Relaxed structures: MnCo3B2

In MnCo3B2, a fraction x of the Mn atoms was replaced by Fe. Every composition used one cell of 12 atoms with 2 of these sites, and the atoms and the lattice relaxed.

MnCo3B2 (Fmm2), spin-polarized, relaxed in HSE06:
{"group": "Fmm2", "cell": {"a": 4.227, "b": 7.279, "c": 7.158}, "sites": [["B", "8b", 0.25, 0.25, 0.2425], ["Co", "4a", 0, 0, 0.6767], ["Co", "8c", 0, 0.1692, 0.9974], ["Mn", "4a", 0, 0, 0.3434]]}

MnFeCo6B4 (Amm2), spin-polarized, relaxed in PBEsol:
{"group": "Amm2", "cell": {"a": 4.163, "b": 7.081, "c": 6.941}, "sites": [["B", "8f", 0.2511, 0.248, 0.7482], ["Co", "2a", 0, 0, 0.6667], ["Co", "2b", 0.5, 0, 0.1692], ["Co", "4d", 0, 0.1659, 0.0003], ["Co", "4e", 0.5, 0.1648, 0.5004], ["Fe", "2b", 0.5, 0, 0.8351], ["Mn", "2a", 0, 0, 0.3348]]}

MnFeCo6B4 (Amm2), spin-polarized, relaxed in HSE06:
{"group": "Amm2", "cell": {"a": 4.167, "b": 7.328, "c": 7.12}, "sites": [["B", "8f", 0.2542, 0.2486, 0.2453], ["Co", "2a", 0, 0, 0.679], ["Co", "2b", 0.5, 0, 0.1666], ["Co", "4d", 0, 0.1677, 0.9979], ["Co", "4e", 0.5, 0.1646, 0.4988], ["Fe", "2b", 0.5, 0, 0.8382], ["Mn", "2a", 0, 0, 0.3415]]}
